Crystal record: CaNi2F8 (I422)

The starting structure is that of CaCu2F8 (I422), with Cu replaced by Ni.

VASP relaxed the atoms and the lattice in PBE+U, with PBE PAW potentials (F, Ca_pv, Ni_pv), a 520 eV cutoff, Gaussian smearing of 0.05 eV, U = 6.2 eV on Ni d and 6×6×6 k-points along the computed cell's own vectors. r2SCAN was run once at that geometry, with no U, from the same starting spins. The spins are collinear and spin–orbit coupling is left out, so no moment has an orbital part. An atom's moment is the part within a sphere round it, so the atoms' moments needn't add up to the cell's. In a test, such moments on V to Ni lay typically 0.2 to 0.4 μB from measured ordered moments. In a test, a search of spin orders like the one below ended with antiparallel spins for three in four known antiferromagnets, and with parallel ones for seven in eight ferromagnets.

Computing times, on virtual CPUs of a shared Intel Xeon server
Method | k-points | Work | Runs | Total CPU time
PBE+U (VASP) | 6×6×6 | 1 cell of 11 atoms, relaxed | 13 | 6.3 h
r2SCAN (VASP) | 6×6×6 | 1 cell of 11 atoms, fixed geometry | 1 | 50 min
A total includes any relaxation, mostly from another method's geometry, and further runs for band edges, spin states, other properties or references, whose cells and meshes can differ.

A machine-learned potential finds that the relaxed structure, once disturbed, distorts and gains about 69 meV per atom or more. The PBE+U formation energy is against the pure elements, each relaxed by the same method but with no U on Ni. It includes the fitted corrections of Wang et al. (2021) that the Materials Project uses: −0.462 eV for each F and −2.541 eV for each Ni. In a test on known compounds, such values lay typically 0.05 eV per atom from measured enthalpies, and over 0.18 in one case of ten. It doesn't show whether the crystal is stable against other compounds.

The crystal is tetragonal, I422 (No. 97), with a = 5.278 Å, c = 10.565 Å. These and the sites are of the conventional cell, and the computed one has 11 atoms.

Element | Site | Position | Spin moment in PBE+U (μB) | Spin moment in r2SCAN (μB)
F | 16k | 0.3184, 0.1703, 0.1331 | −0.04 | −0.01
Ca | 2a | 0, 0, 0 | 0.00 | 0.00
Ni | 4d | 0, 1/2, 1/4 | 1.13 | 1.00

Property | Method and value
Net spin moment of the 11-atom cell | PBE+U gives 2.00 μB, r2SCAN gives 2.00 μB
Formation energy | PBE+U gives −2.451 eV/atom
Volume | PBE+U gives 13.38 Å³ per atom

In PBE+U the state given has parallel spins, and a gap at the computed k-points. Its spins started with sizes of 1 μB on Ni. The crystal was first relaxed from a start with parallel spins, and two other patterns of signs were then tried at that geometry. The first state is the one given. The nearest other had antiparallel spins that cancel, and lay within 1 meV per atom of Ni of it, above or below. So small a difference leaves the true order open. The same was done from high starting moments on Ni, which ended 72 meV per atom higher, with up to 2.3 μB on Ni. The relaxation kept the symmetry of the atoms and their starting spins. Any distortions of under 0.02 Å were then averaged out.